Relaxed structures: InTe

Biaxial strain was applied to a sheet of InTe in its plane. Positive strain is tensile. Only the atoms relaxed in the strained cells.

A sheet of InTe, -2% biaxial strain in its plane, relaxed in PBE (Quantum ESPRESSO):
4
Lattice="4.2872 0 0 -2.1436 3.7129 0 0 0 18.6846" pbc="T T F"
Te 2.144 1.238 6.499
In 0 2.475 7.935
In 0 2.475 10.749
Te 2.144 1.238 12.186
